Relaxed structures: Al2O3

Biaxial strain was applied to Al2O3 in the (10-10) plane. Positive strain is tensile. The atoms and the rest of the lattice relaxed, so that the only stress is the imposed one.

Al2O3 (R3m), relaxed in HSE06 (VASP):
{"group": "R3m", "cell": {"a": 3.002, "c": 17.316}, "sites": [["Al", "3a", 0, 0, 0.0001], ["Al", "3a", 0, 0, 0.4998], ["O", "3a", 0, 0, 0.1134], ["O", "3a", 0, 0, 0.335], ["O", "3a", 0, 0, 0.8889]]}

Al2O3 (R3m), relaxed in rMS-RPBEl (VASP):
{"group": "R3m", "cell": {"a": 3.032, "c": 17.498}, "sites": [["Al", "3a", 0, 0, 0.0001], ["Al", "3a", 0, 0, 0.4998], ["O", "3a", 0, 0, 0.1134], ["O", "3a", 0, 0, 0.335], ["O", "3a", 0, 0, 0.889]]}

Al2O3 (R3m), -1.2% biaxial strain in the (10-10) plane, relaxed in HSE06 (VASP):
{"group": "Cm", "cell": {"a": 5.253, "b": 2.965, "c": 5.961, "beta": 106.92}, "sites": [["Al", "2a", 0.0007, 0.5, 0.4992], ["Al", "2a", 0.4997, 0.5, 0.0007], ["O", "2a", 0.114, 0, 0.3402], ["O", "2a", 0.3311, 0, 0.0052], ["O", "2a", 0.3917, 0.5, 0.6666]]}

Al2O3 (R3m), -1.2% biaxial strain in the (10-10) plane, relaxed in PBEsol (Quantum ESPRESSO):
{"group": "Cm", "cell": {"a": 5.287, "b": 2.984, "c": 5.971, "beta": 107.01}, "sites": [["Al", "2a", 0.0007, 0.5, 0.499], ["Al", "2a", 0.4997, 0.5, 0.0007], ["O", "2a", 0.1142, 0, 0.3401], ["O", "2a", 0.3312, 0, 0.0055], ["O", "2a", 0.3916, 0.5, 0.6666]]}

Al2O3 (R3m), -1.2% biaxial strain in the (10-10) plane, relaxed in r2SCAN (VASP):
{"group": "Cm", "cell": {"a": 5.253, "b": 2.966, "c": 5.963, "beta": 106.92}, "sites": [["Al", "2a", 0.0009, 0.5, 0.4995], ["Al", "2a", 0.4998, 0.5, 0.0009], ["O", "2a", 0.114, 0, 0.3399], ["O", "2a", 0.331, 0, 0.0049], ["O", "2a", 0.3916, 0.5, 0.6668]]}

Al2O3 (R3m), -1.2% biaxial strain in the (10-10) plane, relaxed in rMS-RPBEl (VASP):
{"group": "Cm", "cell": {"a": 5.305, "b": 2.995, "c": 6.023, "beta": 106.9}, "sites": [["Al", "2a", 0.0007, 0.5, 0.4991], ["Al", "2a", 0.4997, 0.5, 0.0006], ["O", "2a", 0.114, 0, 0.3401], ["O", "2a", 0.3312, 0, 0.0053], ["O", "2a", 0.3918, 0.5, 0.6668]]}

Al2O3 (R3m), +1.2% biaxial strain in the (10-10) plane, relaxed in HSE06 (VASP):
{"group": "Cm", "cell": {"a": 5.148, "b": 3.038, "c": 6.093, "beta": 106.53}, "sites": [["Al", "2a", 0.0005, 0, 0.9999], ["Al", "2a", 0.4988, 0, 0.4996], ["O", "2a", 0.1128, 0, 0.3404], ["O", "2a", 0.3391, 0, 0.005], ["O", "2a", 0.3862, 0.5, 0.667]]}

Al2O3 (R3m), +1.2% biaxial strain in the (10-10) plane, relaxed in PBEsol (Quantum ESPRESSO):
{"group": "Cm", "cell": {"a": 5.179, "b": 3.057, "c": 6.103, "beta": 106.59}, "sites": [["Al", "2a", 0.0006, 0, 0.9999], ["Al", "2a", 0.4987, 0, 0.4995], ["O", "2a", 0.1125, 0, 0.3401], ["O", "2a", 0.3392, 0, 0.0052], ["O", "2a", 0.3863, 0.5, 0.6671]]}

Al2O3 (R3m), +1.2% biaxial strain in the (10-10) plane, relaxed in r2SCAN (VASP):
{"group": "Cm", "cell": {"a": 5.15, "b": 3.038, "c": 6.095, "beta": 106.51}, "sites": [["Al", "2a", 0.0006, 0, 0.0002], ["Al", "2a", 0.4988, 0, 0.4999], ["O", "2a", 0.1126, 0, 0.3401], ["O", "2a", 0.3389, 0, 0.0047], ["O", "2a", 0.3863, 0.5, 0.6671]]}

Al2O3 (R3m), +1.2% biaxial strain in the (10-10) plane, relaxed in rMS-RPBEl (VASP):
{"group": "Cm", "cell": {"a": 5.2, "b": 3.068, "c": 6.157, "beta": 106.53}, "sites": [["Al", "2a", 0.0005, 0, 0.9996], ["Al", "2a", 0.4988, 0, 0.4995], ["O", "2a", 0.1128, 0, 0.3404], ["O", "2a", 0.3391, 0, 0.0051], ["O", "2a", 0.3862, 0.5, 0.6672]]}

Al2O3 (R3m), +2.4% biaxial strain in the (10-10) plane, relaxed in HSE06 (VASP):
{"group": "Cm", "cell": {"a": 5.099, "b": 3.074, "c": 6.16, "beta": 106.36}, "sites": [["Al", "2a", 0.0008, 0, 0.9988], ["Al", "2a", 0.4976, 0, 0.4996], ["O", "2a", 0.1122, 0, 0.341], ["O", "2a", 0.3433, 0, 0.0052], ["O", "2a", 0.3834, 0.5, 0.6674]]}

Al2O3 (R3m), +2.4% biaxial strain in the (10-10) plane, relaxed in PBEsol (Quantum ESPRESSO):
{"group": "Cm", "cell": {"a": 5.129, "b": 3.093, "c": 6.169, "beta": 106.4}, "sites": [["Al", "2a", 0.001, 0, 0.9991], ["Al", "2a", 0.4974, 0, 0.4995], ["O", "2a", 0.1116, 0, 0.3404], ["O", "2a", 0.3436, 0, 0.0053], ["O", "2a", 0.3837, 0.5, 0.6675]]}

Al2O3 (R3m), +2.4% biaxial strain in the (10-10) plane, relaxed in r2SCAN (VASP):
{"group": "Cm", "cell": {"a": 5.102, "b": 3.074, "c": 6.161, "beta": 106.33}, "sites": [["Al", "2a", 0.001, 0, 0.9993], ["Al", "2a", 0.4976, 0, 0.4998], ["O", "2a", 0.1119, 0, 0.3405], ["O", "2a", 0.3432, 0, 0.0048], ["O", "2a", 0.3837, 0.5, 0.6674]]}

Al2O3 (R3m), +2.4% biaxial strain in the (10-10) plane, relaxed in rMS-RPBEl (VASP):
{"group": "Cm", "cell": {"a": 5.151, "b": 3.105, "c": 6.225, "beta": 106.37}, "sites": [["Al", "2a", 0.0006, 0, 0.9983], ["Al", "2a", 0.4977, 0, 0.4994], ["O", "2a", 0.1122, 0, 0.341], ["O", "2a", 0.3433, 0, 0.0054], ["O", "2a", 0.3835, 0.5, 0.6677]]}

Al2O3 (R3m), +2.4% biaxial strain in the (10-10) plane, other dimensions held, relaxed in HSE06 (VASP):
{"group": "Cm", "cell": {"a": 5.199, "b": 3.074, "c": 6.159, "beta": 106.34}, "sites": [["Al", "2a", 0.0003, 0, 0.999], ["Al", "2a", 0.4987, 0, 0.4994], ["O", "2a", 0.1136, 0, 0.3415], ["O", "2a", 0.3394, 0, 0.0052], ["O", "2a", 0.3854, 0.5, 0.6668]]}

Al2O3 (R3m), +2.4% biaxial strain in the (10-10) plane, other dimensions held, relaxed in PBEsol (Quantum ESPRESSO):
{"group": "Cm", "cell": {"a": 5.232, "b": 3.093, "c": 6.17, "beta": 106.42}, "sites": [["Al", "2a", 0.0005, 0, 0.9993], ["Al", "2a", 0.4986, 0, 0.4994], ["O", "2a", 0.1132, 0, 0.341], ["O", "2a", 0.3395, 0, 0.0054], ["O", "2a", 0.3856, 0.5, 0.6669]]}

Al2O3 (R3m), +2.4% biaxial strain in the (10-10) plane, other dimensions held, relaxed in r2SCAN (VASP):
{"group": "Cm", "cell": {"a": 5.2, "b": 3.074, "c": 6.161, "beta": 106.34}, "sites": [["Al", "2a", 0.0005, 0, 0.9994], ["Al", "2a", 0.4987, 0, 0.4997], ["O", "2a", 0.1133, 0, 0.341], ["O", "2a", 0.3393, 0, 0.0048], ["O", "2a", 0.3855, 0.5, 0.6669]]}

Al2O3 (R3m), +2.4% biaxial strain in the (10-10) plane, other dimensions held, relaxed in rMS-RPBEl (VASP):
{"group": "Cm", "cell": {"a": 5.251, "b": 3.105, "c": 6.224, "beta": 106.33}, "sites": [["Al", "2a", 0.0002, 0, 0.9986], ["Al", "2a", 0.4987, 0, 0.4993], ["O", "2a", 0.1136, 0, 0.3415], ["O", "2a", 0.3394, 0, 0.0053], ["O", "2a", 0.3854, 0.5, 0.6672]]}
